Relaxed structures: Ba3Sn2TiO9

Biaxial strain was applied to Ba3Sn2TiO9 in the (100) plane. Positive strain is tensile. The atoms and the rest of the lattice relaxed, so that the only stress is the imposed one.

Ba3Sn2TiO9 (P4/mmm), -1.6% biaxial strain in the (100) plane, relaxed in r2SCAN (VASP):
{"group": "Pmmm", "cell": {"a": 4.03, "b": 4.141, "c": 12.051}, "sites": [["Ba", "1a", 0, 0, 0], ["Ba", "2q", 0, 0, 0.3395], ["O", "1d", 0.5, 0, 0.5], ["O", "1f", 0.5, 0.5, 0], ["O", "1g", 0, 0.5, 0.5], ["O", "2r", 0, 0.5, 0.1699], ["O", "2s", 0.5, 0, 0.1696], ["O", "2t", 0.5, 0.5, 0.3406], ["Sn", "2t", 0.5, 0.5, 0.1697], ["Ti", "1h", 0.5, 0.5, 0.5]]}

Ba3Sn2TiO9 (P4/mmm), -1.6% biaxial strain in the (100) plane, relaxed in PBEsol (VASP):
{"group": "Pmmm", "cell": {"a": 4.015, "b": 4.124, "c": 12.002}, "sites": [["Ba", "1a", 0, 0, 0], ["Ba", "2q", 0, 0, 0.3401], ["O", "1d", 0.5, 0, 0.5], ["O", "1f", 0.5, 0.5, 0], ["O", "1g", 0, 0.5, 0.5], ["O", "2r", 0, 0.5, 0.1702], ["O", "2s", 0.5, 0, 0.1699], ["O", "2t", 0.5, 0.5, 0.3411], ["Sn", "2t", 0.5, 0.5, 0.17], ["Ti", "1h", 0.5, 0.5, 0.5]]}

Ba3Sn2TiO9 (P4/mmm), -0.8% biaxial strain in the (100) plane, relaxed in r2SCAN (VASP):
{"group": "Pmmm", "cell": {"a": 4.063, "b": 4.118, "c": 12.149}, "sites": [["Ba", "1a", 0, 0, 0], ["Ba", "2q", 0, 0, 0.3397], ["O", "1d", 0.5, 0, 0.5], ["O", "1f", 0.5, 0.5, 0], ["O", "1g", 0, 0.5, 0.5], ["O", "2r", 0, 0.5, 0.1699], ["O", "2s", 0.5, 0, 0.1697], ["O", "2t", 0.5, 0.5, 0.3407], ["Sn", "2t", 0.5, 0.5, 0.1698], ["Ti", "1h", 0.5, 0.5, 0.5]]}

Ba3Sn2TiO9 (P4/mmm), -0.8% biaxial strain in the (100) plane, relaxed in PBEsol (VASP):
{"group": "Pmmm", "cell": {"a": 4.048, "b": 4.102, "c": 12.1}, "sites": [["Ba", "1a", 0, 0, 0], ["Ba", "2q", 0, 0, 0.3403], ["O", "1d", 0.5, 0, 0.5], ["O", "1f", 0.5, 0.5, 0], ["O", "1g", 0, 0.5, 0.5], ["O", "2r", 0, 0.5, 0.1702], ["O", "2s", 0.5, 0, 0.1701], ["O", "2t", 0.5, 0.5, 0.3413], ["Sn", "2t", 0.5, 0.5, 0.17], ["Ti", "1h", 0.5, 0.5, 0.5]]}

Ba3Sn2TiO9 (P4/mmm), +0.8% biaxial strain in the (100) plane, relaxed in r2SCAN (VASP):
{"group": "Pmmm", "cell": {"a": 4.075, "b": 4.128, "c": 12.345}, "sites": [["Ba", "1a", 0, 0, 0], ["Ba", "2q", 0, 0, 0.34], ["O", "1d", 0.5, 0, 0.5], ["O", "1f", 0.5, 0.5, 0], ["O", "1g", 0, 0.5, 0.5], ["O", "2r", 0, 0.5, 0.17], ["O", "2s", 0.5, 0, 0.1699], ["O", "2t", 0.5, 0.5, 0.341], ["Sn", "2t", 0.5, 0.5, 0.1699], ["Ti", "1h", 0.5, 0.5, 0.5]]}

Ba3Sn2TiO9 (P4/mmm), +0.8% biaxial strain in the (100) plane, relaxed in PBEsol (VASP):
{"group": "Pmmm", "cell": {"a": 4.06, "b": 4.113, "c": 12.295}, "sites": [["Ba", "1a", 0, 0, 0], ["Ba", "2q", 0, 0, 0.3406], ["O", "1d", 0.5, 0, 0.5], ["O", "1f", 0.5, 0.5, 0], ["O", "1g", 0, 0.5, 0.5], ["O", "2r", 0, 0.5, 0.1704], ["O", "2s", 0.5, 0, 0.1703], ["O", "2t", 0.5, 0.5, 0.3416], ["Sn", "2t", 0.5, 0.5, 0.1702], ["Ti", "1h", 0.5, 0.5, 0.5]]}

Ba3Sn2TiO9 (P4/mmm), +1.6% biaxial strain in the (100) plane, relaxed in r2SCAN (VASP):
{"group": "Pmmm", "cell": {"a": 4.055, "b": 4.161, "c": 12.443}, "sites": [["Ba", "1a", 0, 0, 0], ["Ba", "2q", 0, 0, 0.3402], ["O", "1d", 0.5, 0, 0.5], ["O", "1f", 0.5, 0.5, 0], ["O", "1g", 0, 0.5, 0.5], ["O", "2r", 0, 0.5, 0.1702], ["O", "2s", 0.5, 0, 0.1699], ["O", "2t", 0.5, 0.5, 0.3412], ["Sn", "2t", 0.5, 0.5, 0.17], ["Ti", "1h", 0.5, 0.5, 0.5]]}

Ba3Sn2TiO9 (P4/mmm), +1.6% biaxial strain in the (100) plane, relaxed in PBEsol (VASP):
{"group": "Pmmm", "cell": {"a": 4.041, "b": 4.146, "c": 12.393}, "sites": [["Ba", "1a", 0, 0, 0], ["Ba", "2q", 0, 0, 0.3408], ["O", "1d", 0.5, 0, 0.5], ["O", "1f", 0.5, 0.5, 0], ["O", "1g", 0, 0.5, 0.5], ["O", "2r", 0, 0.5, 0.1706], ["O", "2s", 0.5, 0, 0.1703], ["O", "2t", 0.5, 0.5, 0.3418], ["Sn", "2t", 0.5, 0.5, 0.1703], ["Ti", "1h", 0.5, 0.5, 0.5]]}

Ba3Sn2TiO9 (P4/mmm), +1.6% biaxial strain in the (100) plane, other dimensions held, relaxed in r2SCAN (VASP):
{"group": "Pmmm", "cell": {"a": 4.096, "b": 4.161, "c": 12.443}, "sites": [["Ba", "1a", 0, 0, 0], ["Ba", "2q", 0, 0, 0.3402], ["O", "1d", 0.5, 0, 0.5], ["O", "1f", 0.5, 0.5, 0], ["O", "1g", 0, 0.5, 0.5], ["O", "2r", 0, 0.5, 0.1702], ["O", "2s", 0.5, 0, 0.17], ["O", "2t", 0.5, 0.5, 0.3412], ["Sn", "2t", 0.5, 0.5, 0.17], ["Ti", "1h", 0.5, 0.5, 0.5]]}

Ba3Sn2TiO9 (P4/mmm), +1.6% biaxial strain in the (100) plane, other dimensions held, relaxed in PBEsol (VASP):
{"group": "Pmmm", "cell": {"a": 4.08, "b": 4.146, "c": 12.393}, "sites": [["Ba", "1a", 0, 0, 0], ["Ba", "2q", 0, 0, 0.341], ["O", "1d", 0.5, 0, 0.5], ["O", "1f", 0.5, 0.5, 0], ["O", "1g", 0, 0.5, 0.5], ["O", "2r", 0, 0.5, 0.1706], ["O", "2s", 0.5, 0, 0.1704], ["O", "2t", 0.5, 0.5, 0.3419], ["Sn", "2t", 0.5, 0.5, 0.1703], ["Ti", "1h", 0.5, 0.5, 0.5]]}
